Relaxed structures: TiCr2

In TiCr2, one Ti atom in 8 was replaced by Fe or Cu. All runs used one cell of 24 atoms, in which the atoms and the lattice relaxed.

Fe substituting for Ti in TiCr2 (Fd-3m), 1 in 8, spin-polarized, relaxed in r2SCAN (VASP):
{"group": "P-43m", "cell": {"a": 6.784}, "sites": [["Cr", "4e", 0.1262, 0.1262, 0.1262], ["Cr", "12i", 0.1262, 0.376, 0.376], ["Fe", "1b", 0.5, 0.5, 0.5], ["Ti", "3d", 0, 0, 0.5], ["Ti", "4e", 0.2507, 0.2507, 0.7493]]}

Fe substituting for Ti in TiCr2 (Fd-3m), 1 in 8, spin-polarized, relaxed in PBEsol (VASP):
{"group": "P-43m", "cell": {"a": 6.743}, "sites": [["Cr", "4e", 0.1263, 0.1263, 0.1263], ["Cr", "12i", 0.1266, 0.3762, 0.3762], ["Fe", "1b", 0.5, 0.5, 0.5], ["Ti", "3d", 0, 0, 0.5], ["Ti", "4e", 0.2509, 0.2509, 0.7491]]}

Cu substituting for Ti in TiCr2 (Fd-3m), 1 in 8, relaxed in r2SCAN (VASP):
{"group": "P-43m", "cell": {"a": 6.783}, "sites": [["Cr", "4e", 0.1268, 0.1268, 0.1268], ["Cr", "12i", 0.1255, 0.3756, 0.3756], ["Cu", "1b", 0.5, 0.5, 0.5], ["Ti", "3d", 0, 0, 0.5], ["Ti", "4e", 0.2503, 0.2503, 0.7497]]}

Cu substituting for Ti in TiCr2 (Fd-3m), 1 in 8, relaxed in PBEsol (VASP):
{"group": "P-43m", "cell": {"a": 6.749}, "sites": [["Cr", "4e", 0.1263, 0.1263, 0.1263], ["Cr", "12i", 0.1259, 0.3757, 0.3757], ["Cu", "1b", 0.5, 0.5, 0.5], ["Ti", "3d", 0, 0, 0.5], ["Ti", "4e", 0.2503, 0.2503, 0.7497]]}
